Relaxed structures: Ag2HgSiS2Se2

In Ag2HgSiS2Se2, one S atom in 8 was replaced by As or Te. All runs used one cell of 32 atoms, in which the atoms and the lattice relaxed.

As substituting for S in Ag2HgSiS2Se2 (Fmm2), 1 in 8, relaxed in r2SCAN (VASP):
32
Lattice="0 8.1344 0 8.1751 -4.0672 5.8428 8.1594 4.0672 -5.8211" pbc="T T T"
Se 8.012 5.893 -4.121
Se 8.012 10.376 -4.121
Hg 4.251 4.067 -2.884
Si 8.123 4.067 -2.747
Hg 8.601 8.134 -2.686
Si 4.109 8.134 -2.621
Si 12.334 8.134 -2.632
S 9.968 4.067 -1.661
S 5.887 8.134 -1.511
S 14.128 8.134 -1.494
S 6.442 4.067 -1.413
S 2.388 8.134 -1.335
As 10.566 8.134 -1.078
Ag 6.037 1.988 -0.004
Ag 14.131 1.986 0.034
Ag 10.065 2.278 0.009
Ag 10.065 5.856 0.009
Ag 6.037 6.146 -0.004
Ag 14.131 6.148 0.034
Ag 1.872 2.076 0.067
Ag 1.872 6.058 0.067
Se 8.09 1.782 1.728
Se 4.026 2.314 1.684
Se 12.137 2.315 1.73
Se 4.026 5.821 1.684
Se 12.137 5.819 1.73
Se 8.09 6.353 1.728
Hg 4.505 0 2.812
Hg 8.41 4.067 3.054
Si 8.234 0 3.18
S 9.988 0 4.358
S 6.508 0 4.456

As substituting for S in Ag2HgSiS2Se2 (Fmm2), 1 in 8, relaxed in PBEsol (VASP):
32
Lattice="0 8.1221 0 8.0384 -4.061 5.7746 8.0209 4.061 -5.7504" pbc="T T T"
Se 7.918 5.902 -4.095
Se 7.918 10.342 -4.095
Hg 4.067 4.061 -2.82
Si 7.992 4.061 -2.734
Si 4.044 8.122 -2.601
Hg 8.356 8.122 -2.598
Si 12.09 8.122 -2.601
S 9.827 4.061 -1.591
S 6.294 4.061 -1.406
S 5.815 8.122 -1.442
S 13.879 8.122 -1.413
S 2.313 8.122 -1.313
As 10.345 8.122 -1.023
Ag 5.982 2.015 -0.043
Ag 13.958 2.011 0.008
Ag 1.903 2.055 0.046
Ag 9.928 2.278 0.04
Ag 9.928 5.844 0.04
Ag 1.903 6.067 0.046
Ag 5.982 6.107 -0.043
Ag 13.958 6.111 0.008
Se 3.996 2.311 1.623
Se 3.996 5.811 1.623
Se 7.957 1.799 1.691
Se 11.979 2.3 1.682
Se 11.979 5.822 1.682
Se 7.957 6.323 1.691
Hg 4.267 0 2.807
Si 8.067 0 3.129
Hg 8.178 4.061 3.063
S 6.325 0 4.397
S 9.813 0 4.36

Te substituting for S in Ag2HgSiS2Se2 (Fmm2), 1 in 8, relaxed in r2SCAN (VASP):
32
Lattice="0 8.1963 0 8.1488 -4.0981 5.863 8.1696 4.0981 -5.8918" pbc="T T T"
Se 8.047 5.903 -4.229
Se 8.047 10.49 -4.229
Hg 4.217 4.098 -2.94
Si 8.169 4.098 -2.809
Hg 8.32 8.196 -2.84
Si 12.417 8.196 -2.791
Si 4.146 8.196 -2.647
S 9.98 4.098 -1.708
S 14.131 8.196 -1.551
S 6.465 4.098 -1.5
S 5.908 8.196 -1.486
S 2.443 8.196 -1.338
Te 10.509 8.196 -1.144
Ag 6.078 2.062 -0.064
Ag 6.078 6.134 -0.064
Ag 14.119 2.007 -0.038
Ag 1.905 2.106 0.037
Ag 1.905 6.09 0.037
Ag 14.119 6.189 -0.038
Ag 9.998 2.449 0.149
Ag 9.998 5.747 0.149
Se 4.065 2.324 1.644
Se 4.065 5.872 1.644
Se 12.165 2.348 1.729
Se 12.165 5.849 1.729
Se 8.032 1.809 1.784
Se 8.032 6.387 1.784
Hg 4.385 0 2.867
Hg 8.434 4.098 3.083
Si 8.188 0 3.199
S 9.959 0 4.362
S 6.452 0 4.472

Te substituting for S in Ag2HgSiS2Se2 (Fmm2), 1 in 8, relaxed in PBEsol (VASP):
32
Lattice="0 8.1787 0 8.0578 -4.0893 5.7697 8.073 4.0893 -5.7906" pbc="T T T"
Se 7.986 5.903 -4.184
Se 7.986 10.454 -4.184
Hg 4.092 4.089 -2.857
Si 8.075 4.089 -2.766
Hg 8.17 8.179 -2.781
Si 12.268 8.179 -2.753
Si 4.094 8.179 -2.62
S 9.875 4.089 -1.603
S 6.357 4.089 -1.463
S 13.972 8.179 -1.466
S 5.854 8.179 -1.426
S 2.385 8.179 -1.302
Te 10.363 8.179 -1.106
Ag 6.025 2.065 -0.094
Ag 6.025 6.113 -0.094
Ag 14.002 2.021 -0.05
Ag 1.937 2.089 0.019
Ag 1.937 6.09 0.019
Ag 14.002 6.158 -0.05
Ag 9.906 2.4 0.17
Ag 9.906 5.779 0.17
Se 4.044 2.299 1.59
Se 4.044 5.88 1.59
Se 7.928 1.826 1.734
Se 12.054 2.325 1.67
Se 12.054 5.854 1.67
Se 7.928 6.353 1.734
Hg 4.216 0 2.887
Si 8.079 0 3.135
Hg 8.28 4.089 3.076
S 9.85 0 4.335
S 6.335 0 4.414
